Relaxed structures: VPt

In VPt, a fraction x of the V atoms was replaced by Ta. Every composition used one cell of 8 atoms with 4 of these sites, and the atoms and the lattice relaxed.

VPt (P4/mmm), relaxed in HISS (our DFT code):
{"group": "P4/mmm", "cell": {"a": 2.658, "c": 3.886}, "sites": [["Pt", "1d", 0.5, 0.5, 0.5], ["V", "1a", 0, 0, 0]]}

TaV3Pt4 (I4/mmm), relaxed in PBEsol (our DFT code):
{"group": "I4/mmm", "cell": {"a": 5.397, "c": 7.875}, "sites": [["Pt", "8f", 0.25, 0.25, 0.25], ["Ta", "2a", 0, 0, 0], ["V", "2b", 0, 0, 0.5], ["V", "4c", 0, 0.5, 0]]}

TaV3Pt4 (I4/mmm), relaxed in r2SCAN+SOC (our DFT code):
{"group": "I4/mmm", "cell": {"a": 5.42, "c": 7.915}, "sites": [["Pt", "8f", 0.25, 0.25, 0.25], ["Ta", "2a", 0, 0, 0], ["V", "2b", 0, 0, 0.5], ["V", "4c", 0, 0.5, 0]]}

TaV3Pt4 (I4/mmm), relaxed in HSE06 (our DFT code):
{"group": "I4/mmm", "cell": {"a": 5.403, "c": 7.916}, "sites": [["Pt", "8f", 0.25, 0.25, 0.25], ["Ta", "2a", 0, 0, 0], ["V", "2b", 0, 0, 0.5], ["V", "4c", 0, 0.5, 0]]}

TaV3Pt4 (I4/mmm), relaxed in HISS (our DFT code):
{"group": "I4/mmm", "cell": {"a": 5.402, "c": 7.907}, "sites": [["Pt", "8f", 0.25, 0.25, 0.25], ["Ta", "2a", 0, 0, 0], ["V", "2b", 0, 0, 0.5], ["V", "4c", 0, 0.5, 0]]}

TaVPt2 (P4/mmm), relaxed in r2SCAN (our DFT code):
{"group": "P4/mmm", "cell": {"a": 3.869, "c": 4.026}, "sites": [["Pt", "2e", 0, 0.5, 0.5], ["Ta", "1a", 0, 0, 0], ["V", "1c", 0.5, 0.5, 0]]}

TaVPt2 (P4/mmm), relaxed in PBEsol (our DFT code):
{"group": "P4/mmm", "cell": {"a": 3.849, "c": 4.005}, "sites": [["Pt", "2e", 0, 0.5, 0.5], ["Ta", "1a", 0, 0, 0], ["V", "1c", 0.5, 0.5, 0]]}

TaVPt2 (P4/mmm), relaxed in TM (VASP):
{"group": "P4/mmm", "cell": {"a": 3.858, "c": 4.018}, "sites": [["Pt", "2e", 0, 0.5, 0.5], ["Ta", "1a", 0, 0, 0], ["V", "1c", 0.5, 0.5, 0]]}

TaVPt2 (P4/mmm), relaxed in r2SCAN+SOC (our DFT code):
{"group": "P4/mmm", "cell": {"a": 3.866, "c": 4.023}, "sites": [["Pt", "2e", 0, 0.5, 0.5], ["Ta", "1a", 0, 0, 0], ["V", "1c", 0.5, 0.5, 0]]}

TaVPt2 (P4/mmm), relaxed in HSE06 (our DFT code):
{"group": "P4/mmm", "cell": {"a": 3.858, "c": 4.021}, "sites": [["Pt", "2e", 0, 0.5, 0.5], ["Ta", "1a", 0, 0, 0], ["V", "1c", 0.5, 0.5, 0]]}

TaVPt2 (P4/mmm), relaxed in HISS (our DFT code):
{"group": "P4/mmm", "cell": {"a": 3.847, "c": 4.016}, "sites": [["Pt", "2e", 0, 0.5, 0.5], ["Ta", "1a", 0, 0, 0], ["V", "1c", 0.5, 0.5, 0]]}

Ta3VPt4 (I4/mmm), relaxed in PBEsol (our DFT code):
{"group": "I4/mmm", "cell": {"a": 5.519, "c": 8.086}, "sites": [["Pt", "8f", 0.25, 0.25, 0.25], ["Ta", "2a", 0, 0, 0], ["Ta", "4c", 0, 0.5, 0], ["V", "2b", 0, 0, 0.5]]}

Ta3VPt4 (I4/mmm), relaxed in r2SCAN+SOC (our DFT code):
{"group": "I4/mmm", "cell": {"a": 5.541, "c": 8.126}, "sites": [["Pt", "8f", 0.25, 0.25, 0.25], ["Ta", "2a", 0, 0, 0], ["Ta", "4c", 0, 0.5, 0], ["V", "2b", 0, 0, 0.5]]}

Ta3VPt4 (I4/mmm), relaxed in HSE06 (our DFT code):
{"group": "I4/mmm", "cell": {"a": 5.523, "c": 8.142}, "sites": [["Pt", "8f", 0.25, 0.25, 0.25], ["Ta", "2a", 0, 0, 0], ["Ta", "4c", 0, 0.5, 0], ["V", "2b", 0, 0, 0.5]]}

Ta3VPt4 (I4/mmm), relaxed in HISS (our DFT code):
{"group": "I4/mmm", "cell": {"a": 5.502, "c": 8.141}, "sites": [["Pt", "8f", 0.25, 0.25, 0.25], ["Ta", "2a", 0, 0, 0], ["Ta", "4c", 0, 0.5, 0], ["V", "2b", 0, 0, 0.5]]}

TaPt (P4/mmm), relaxed in TM (VASP):
{"group": "P4/mmm", "cell": {"a": 2.796, "c": 4.086}, "sites": [["Pt", "1d", 0.5, 0.5, 0.5], ["Ta", "1a", 0, 0, 0]]}

TaPt (P4/mmm), relaxed in HISS (our DFT code):
{"group": "P4/mmm", "cell": {"a": 2.779, "c": 4.115}, "sites": [["Pt", "1d", 0.5, 0.5, 0.5], ["Ta", "1a", 0, 0, 0]]}
